Relaxed structures: Ca2YCu9

One point defect at a time was put into Ca2YCu9: Ca vacancy; Cu vacancy (site 2 of 3). The perfect cell has 36 atoms. Its lattice was held, and the atoms relaxed.

Ca2YCu9 (C2/m), relaxed in r2SCAN:
{"group": "C2/m", "cell": {"a": 8.823, "b": 5.094, "c": 8.873, "beta": 109.36}, "sites": [["Ca", "4i", 0.1418, 0, 0.4254], ["Cu", "2d", 0, 0.5, 0.5], ["Cu", "4i", 0.0782, 0.5, 0.2405], ["Cu", "4i", 0.1685, 0.5, 0.0045], ["Cu", "8j", 0.1689, 0.2527, 0.7593], ["Y", "2a", 0, 0, 0]]}

Ca2YCu9 (C2/m), relaxed in PBEsol:
{"group": "C2/m", "cell": {"a": 8.754, "b": 5.054, "c": 8.813, "beta": 109.34}, "sites": [["Ca", "4i", 0.1417, 0, 0.4252], ["Cu", "2d", 0, 0.5, 0.5], ["Cu", "4i", 0.0787, 0.5, 0.2411], ["Cu", "4i", 0.1683, 0.5, 0.0039], ["Cu", "8j", 0.1689, 0.2521, 0.7586], ["Y", "2a", 0, 0, 0]]}

A neutral Ca vacancy in Ca2YCu9 (C2/m), 36-atom cell, relaxed in r2SCAN:
35
Lattice="7.6409 -4.4115 0 7.6409 4.4115 0 -2.547 1.4705 8.371" pbc="T T T"
Cu 2.563 -1.48 0.008
Cu 5.143 -2.969 0.064
Cu 10.183 -2.903 0.062
Y 0.01 -0.006 0.133
Cu 7.605 1.455 0.062
Cu 3.844 -2.219 2.03
Cu 6.406 -2.175 2.013
Cu 8.881 -2.158 2.003
Cu 2.56 -0.038 2.008
Cu 7.633 0.012 2.028
Cu 12.728 -0.049 2.013
Cu 3.806 2.207 2.028
Cu 6.31 2.211 2.003
Cu 8.954 2.213 2.008
Ca 5.092 0.003 3.632
Ca 10.184 0.001 3.632
Cu 2.699 -1.558 4.182
Cu 7.635 -1.299 4.185
Cu 4.943 2.86 4.185
Ca 2.147 1.242 4.627
Ca 7.639 1.931 4.627
Ca 5.466 -3.156 4.66
Cu 3.836 -0.781 6.328
Cu 6.401 -0.701 6.33
Cu 8.882 -0.707 6.327
Cu 5.053 1.484 6.327
Cu 10.235 1.48 6.328
Cu 3.807 3.63 6.33
Cu 1.321 -0.762 6.483
Cu -0.002 1.512 6.489
Cu 6.33 3.658 6.489
Cu 5.09 0.004 8.313
Cu 10.182 0.001 8.313
Y 2.548 1.471 8.344
Y 7.641 1.469 8.344

A neutral Ca vacancy in Ca2YCu9 (C2/m), 36-atom cell, relaxed in PBEsol:
35
Lattice="7.5811 -4.3769 0 7.5811 4.3769 0 -2.527 1.459 8.3156" pbc="T T T"
Cu 2.54 -1.466 0.009
Cu 5.1 -2.945 0.054
Cu 10.103 -2.88 0.053
Y 0.01 -0.006 0.127
Cu 7.546 1.445 0.053
Cu 3.811 -2.2 2.017
Cu 6.352 -2.169 2.009
Cu 8.815 -2.154 2
Cu 2.532 -0.03 2.004
Cu 7.574 0.009 2.015
Cu 12.636 -0.04 2.009
Cu 3.779 2.19 2.015
Cu 6.273 2.196 2
Cu 8.873 2.199 2.004
Ca 5.052 0.002 3.597
Ca 10.105 0.001 3.597
Cu 2.662 -1.537 4.153
Cu 7.576 -1.307 4.156
Cu 4.92 2.846 4.156
Ca 5.393 -3.114 4.644
Ca 2.166 1.252 4.614
Ca 7.58 1.875 4.614
Cu 3.808 -0.771 6.283
Cu 6.346 -0.695 6.284
Cu 8.817 -0.699 6.281
Cu 5.014 1.468 6.281
Cu 10.153 1.465 6.283
Cu 3.775 3.605 6.284
Cu 1.304 -0.753 6.422
Cu -0.001 1.496 6.427
Cu 6.285 3.63 6.427
Cu 5.051 0.003 8.267
Cu 10.104 0.001 8.267
Y 2.526 1.459 8.292
Y 7.581 1.46 8.292

A neutral Cu vacancy (site 2 of 3) in Ca2YCu9 (C2/m), 36-atom cell, relaxed in r2SCAN:
35
Lattice="7.6409 -4.4115 0 7.6409 4.4115 0 -2.547 1.4705 8.371" pbc="T T T"
Cu 5.197 -3.001 0.034
Cu 10.188 -2.826 0.038
Y 0.117 -0.067 0.008
Cu 7.542 1.413 0.038
Cu 3.802 -2.195 1.978
Cu 6.381 -2.198 2.017
Cu 8.892 -2.203 2.015
Cu 2.543 -0.018 1.99
Cu 7.644 -0.02 2.007
Cu 12.735 -0.016 2.017
Cu 3.839 2.213 2.007
Cu 6.354 2.224 2.015
Cu 8.928 2.218 1.99
Ca 5.102 0.004 3.547
Ca 10.189 -0.009 3.547
Ca -0.009 0.005 3.574
Cu 2.555 -1.475 4.156
Cu 7.641 -1.462 4.182
Cu 5.086 2.936 4.182
Ca 5.09 -2.939 4.83
Ca 2.549 1.468 4.822
Ca 7.644 1.47 4.822
Cu 3.801 -0.738 6.345
Cu 10.181 1.489 6.345
Cu 8.903 -0.75 6.355
Cu 1.272 -0.735 6.397
Cu 6.382 -0.75 6.355
Cu 0.001 1.465 6.405
Cu 5.101 1.488 6.355
Cu 3.84 3.671 6.355
Cu 6.372 3.678 6.405
Cu 5.089 -0.003 8.329
Cu 10.188 0.006 8.329
Y 2.43 1.403 8.367
Y 7.641 1.606 8.367

A neutral Cu vacancy (site 2 of 3) in Ca2YCu9 (C2/m), 36-atom cell, relaxed in PBEsol:
35
Lattice="7.5811 -4.3769 0 7.5811 4.3769 0 -2.527 1.459 8.3156" pbc="T T T"
Cu 5.163 -2.981 0.028
Cu 10.108 -2.797 0.033
Y 0.116 -0.067 0.007
Cu 7.476 1.399 0.033
Cu 3.774 -2.179 1.958
Cu 6.329 -2.183 2.012
Cu 8.826 -2.187 2.01
Cu 2.524 -0.017 1.97
Cu 7.583 -0.016 2.003
Cu 12.636 -0.013 2.012
Cu 3.806 2.195 2.003
Cu 6.307 2.204 2.01
Cu 8.857 2.2 1.97
Ca 5.059 0.002 3.522
Ca 10.109 -0.005 3.522
Ca -0.005 0.003 3.551
Cu 2.535 -1.463 4.128
Cu 7.581 -1.452 4.159
Cu 5.048 2.914 4.159
Ca 5.054 -2.918 4.798
Ca 2.527 1.457 4.79
Ca 7.583 1.46 4.79
Cu 3.776 -0.732 6.294
Cu 6.328 -0.741 6.306
Cu 8.836 -0.741 6.306
Cu 5.059 1.472 6.306
Cu 10.103 1.473 6.294
Cu 3.805 3.644 6.306
Cu 1.26 -0.728 6.359
Cu 0.001 1.451 6.368
Cu 6.325 3.651 6.368
Cu 5.048 -0.003 8.28
Cu 10.108 0.006 8.28
Y 2.411 1.392 8.312
Y 7.581 1.593 8.312
